Crystal record: NiRu2Zn (P4/mmm)

This crystal was built from NiCu2Zn (P4/mmm) by replacing Cu by Ru.

Method
Structure relaxed by PBEsol in our DFT code. Relaxed separately: the machine-learned potential MACE-MPA-0.

Computing times, on virtual CPUs of a shared Intel Xeon (Granite Rapids) server
Method | k-points | One run
PBEsol (our DFT code) | 11×11×11 | 29 s on 1 CPU
r2SCAN (VASP) | 11×11×11 | not given
MACE-MPA-0 | n/a | under 1 s on 1 CPU
One run is the wall time to compute the 4-atom cell from scratch, at fixed geometry with those k-points, plus any analysis of its bands, orbitals and charges, which differs between methods.

The density of states is a broadened average over interpolated bands, and can be 20% or more from the value at the Fermi level itself. The properties listed below are for a state with no moment on Ni. The Fermi velocity is from interpolated bands, which at times puts it 10 to 20% too low.

Structure
The crystal is tetragonal (P4/mmm). Its primitive cell in extended XYZ format, in Å:
4
Lattice="-3.6461 0 0 0 -3.6461 0 0 0 3.7992" pbc="T T T"
Ni 0 0 0
Ru 0 -1.823 1.9
Ru -1.823 0 1.9
Zn -1.823 -1.823 0

Stability
At 0 K, PBEsol finds no imaginary vibration at the zone centre, though MACE-MPA-0 finds it unstable, with imaginary vibration in a supercell of 32 atoms (down to 62i cm⁻¹). In PBEsol it is unstable against its elements.

Properties
Property | Method and value
Formation energy (eV/atom) | PBEsol gives 0.199, MACE-MPA-0 gives 0.199
Volume per atom (Å³) | PBEsol gives 12.63, MACE-MPA-0 gives 13.06
Bulk modulus (GPa) | PBEsol gives 243, MACE-MPA-0 gives 185
Density of states at E_F (states/eV per atom) | PBEsol gives 1.29
Shear modulus (GPa) | PBEsol gives 56, MACE-MPA-0 gives 54
Debye temperature from elasticity (K) | PBEsol gives 330, MACE-MPA-0 gives 325
Highest phonon at Γ (cm⁻¹) | PBEsol gives 267, MACE-MPA-0 gives 207
Mean Fermi velocity (10⁵ m/s) | PBEsol gives 3.1

It has no band gap in PBEsol, and the states at the Fermi level are mainly Ru d.